Relaxed structures: VTaSiC3

A uniaxial stress strained VTaSiC3 along [1-100]. Positive strain is tensile. Indices refer to the conventional cell of the ordered crystal (P3m1). The atoms and the rest of the lattice relaxed, so that the only stress is the imposed one.

VTaSiC3 (P3m1), -1% uniaxial strain along [1-100], relaxed in r2SCAN (VASP):
{"group": "Cm", "cell": {"a": 5.47, "b": 3.198, "c": 8.175, "beta": 90.02}, "sites": [["C", "2a", 0.1659, 0.5, 0.3521], ["C", "2a", 0.3337, 0, 0.6761], ["C", "2a", 0.4986, 0.5, 0.9801], ["Si", "2a", 0.3329, 0, 0.9104], ["Ta", "2a", 0.0008, 0, 0.2428], ["V", "2a", 0.1681, 0.5, 0.5884]]}

VTaSiC3 (P3m1), -1% uniaxial strain along [1-100], relaxed in PBEsol (VASP):
{"group": "Cm", "cell": {"a": 5.441, "b": 3.181, "c": 8.155, "beta": 90.03}, "sites": [["C", "2a", 0.1659, 0.5, 0.3536], ["C", "2a", 0.3336, 0, 0.6749], ["C", "2a", 0.4985, 0.5, 0.9805], ["Si", "2a", 0.333, 0, 0.9103], ["Ta", "2a", 0.0008, 0, 0.2419], ["V", "2a", 0.1681, 0.5, 0.5888]]}

VTaSiC3 (P3m1), -0.5% uniaxial strain along [1-100], relaxed in r2SCAN (VASP):
{"group": "Cm", "cell": {"a": 5.498, "b": 3.194, "c": 8.165, "beta": 90.02}, "sites": [["C", "2a", 0.1663, 0.5, 0.3519], ["C", "2a", 0.3335, 0, 0.6758], ["C", "2a", 0.4993, 0.5, 0.9802], ["Si", "2a", 0.3331, 0, 0.9105], ["Ta", "2a", 0.0004, 0, 0.2431], ["V", "2a", 0.1674, 0.5, 0.5885]]}

VTaSiC3 (P3m1), -0.5% uniaxial strain along [1-100], relaxed in PBEsol (VASP):
{"group": "Cm", "cell": {"a": 5.468, "b": 3.177, "c": 8.145, "beta": 90.01}, "sites": [["C", "2a", 0.1663, 0.5, 0.3534], ["C", "2a", 0.3335, 0, 0.6746], ["C", "2a", 0.4993, 0.5, 0.9805], ["Si", "2a", 0.3332, 0, 0.9104], ["Ta", "2a", 0.0004, 0, 0.2422], ["V", "2a", 0.1673, 0.5, 0.5889]]}

VTaSiC3 (P3m1), +0.5% uniaxial strain along [1-100], relaxed in r2SCAN (VASP):
{"group": "Cm", "cell": {"a": 5.553, "b": 3.187, "c": 8.144, "beta": 90.02}, "sites": [["C", "2a", 0.1668, 0.5, 0.6753], ["C", "2a", 0.333, 0, 0.3513], ["C", "2a", 0.4994, 0.5, 0.9803], ["Si", "2a", 0.1664, 0.5, 0.9106], ["Ta", "2a", 0.0004, 0, 0.2438], ["V", "2a", 0.3339, 0, 0.5887]]}

VTaSiC3 (P3m1), +0.5% uniaxial strain along [1-100], relaxed in PBEsol (VASP):
{"group": "Cm", "cell": {"a": 5.523, "b": 3.169, "c": 8.123, "beta": 90.02}, "sites": [["C", "2a", 0.1668, 0.5, 0.6741], ["C", "2a", 0.333, 0, 0.3528], ["C", "2a", 0.4994, 0.5, 0.9806], ["Si", "2a", 0.1665, 0.5, 0.9105], ["Ta", "2a", 0.0004, 0, 0.2428], ["V", "2a", 0.334, 0, 0.5892]]}

VTaSiC3 (P3m1), +1% uniaxial strain along [1-100], relaxed in r2SCAN (VASP):
{"group": "Cm", "cell": {"a": 5.581, "b": 3.183, "c": 8.133, "beta": 90.05}, "sites": [["C", "2a", 0.1669, 0.5, 0.675], ["C", "2a", 0.3327, 0, 0.3511], ["C", "2a", 0.4989, 0.5, 0.9804], ["Si", "2a", 0.1662, 0.5, 0.9106], ["Ta", "2a", 0.0008, 0, 0.2441], ["V", "2a", 0.3345, 0, 0.5888]]}

VTaSiC3 (P3m1), +1% uniaxial strain along [1-100], relaxed in PBEsol (VASP):
{"group": "Cm", "cell": {"a": 5.551, "b": 3.166, "c": 8.112, "beta": 90.05}, "sites": [["C", "2a", 0.167, 0.5, 0.6738], ["C", "2a", 0.3326, 0, 0.3526], ["C", "2a", 0.4988, 0.5, 0.9806], ["Si", "2a", 0.1663, 0.5, 0.9106], ["Ta", "2a", 0.0007, 0, 0.2432], ["V", "2a", 0.3346, 0, 0.5893]]}

VTaSiC3 (P3m1), +1% uniaxial strain along [1-100], other dimensions held, relaxed in r2SCAN (VASP):
{"group": "Cm", "cell": {"a": 5.581, "b": 3.19, "c": 8.155, "beta": 90.0}, "sites": [["C", "2a", 0.1668, 0.5, 0.6751], ["C", "2a", 0.3329, 0, 0.3509], ["C", "2a", 0.499, 0.5, 0.9806], ["Si", "2a", 0.1663, 0.5, 0.9106], ["Ta", "2a", 0.0008, 0, 0.2442], ["V", "2a", 0.3343, 0, 0.5886]]}

VTaSiC3 (P3m1), +1% uniaxial strain along [1-100], other dimensions held, relaxed in PBEsol (VASP):
{"group": "Cm", "cell": {"a": 5.551, "b": 3.173, "c": 8.134, "beta": 90.0}, "sites": [["C", "2a", 0.1669, 0.5, 0.6739], ["C", "2a", 0.3328, 0, 0.3524], ["C", "2a", 0.4989, 0.5, 0.9808], ["Si", "2a", 0.1663, 0.5, 0.9105], ["Ta", "2a", 0.0007, 0, 0.2432], ["V", "2a", 0.3344, 0, 0.5891]]}
